Crystal record: Hf4SbAs3Bi4 (I4mm)

This crystal was modelled from HfAsP (P4/nmm) by replacing P by Bi, then replacing 25% of the As by Sb in an ordered pattern.

Structure relaxed by r2SCAN in our DFT code. Also run on that structure: revTPSS (VASP). Relaxed separately: PBEsol (our DFT code) and the machine-learned potential PET-OMat-S.

Computing times, on virtual CPUs of a shared AMD EPYC server
Method | k-points | One run
r2SCAN (our DFT code) | 6×6×6 | 2.3 min on 1 CPU
PBEsol (our DFT code) | 6×6×6 | 91 s on 1 CPU
revTPSS (VASP) | 6×6×6 | not given
PET-OMat-S | n/a | under 1 s on 1 CPU
One run is the wall time to compute the 12-atom cell from scratch, at fixed geometry with those k-points, plus any analysis of its bands, orbitals and charges, which differs between methods.

A machine-learned potential finds that this structure, once disturbed, distorts and gains at least 93 meV per atom. The density of states is a broadened average over interpolated bands, and can be 20% or more from the value at the Fermi level itself.

The crystal is tetragonal (I4mm). Its primitive cell in fractional coordinates:
a, b, c = 5.851, 5.851, 9.542 Å; α, β, γ = 107.85°, 107.85°, 90°
Bi 0.0005 0.0005 0.0004
Bi 0.4998 0.4998 0.0004
Bi 0.0005 0.4998 0.0004
Bi 0.4998 0.0005 0.0004
Sb 0.0581 0.0581 0.6162
As 0.5633 0.5633 0.6266
As 0.4397 0.9397 0.3795
As 0.9397 0.4397 0.3795
Hf 0.8926 0.8926 0.2853
Hf 0.4085 0.4085 0.3171
Hf 0.5986 0.0986 0.6972
Hf 0.0986 0.5986 0.6972

At 0 K, r2SCAN finds a vibration that is very soft or unstable.

Property | r2SCAN | PBEsol | PET-OMat-S | revTPSS
Formation energy (eV/atom) | −0.231 | −0.207 | −0.149 | n/a
Volume per atom (Å³) | 24.53 | 23.79 | 24.83 | n/a
Density of states within 0.4 eV of E_F (states/eV per atom) | 0.19 | 0.26 | n/a | 0.23

It has no band gap in r2SCAN, and the states at the Fermi level are mainly Hf d and Bi p. With 8×8×8 k-points in place of 6×6×6, r2SCAN gives a density of states within 0.4 eV of E_F of 0.22 states/eV per atom.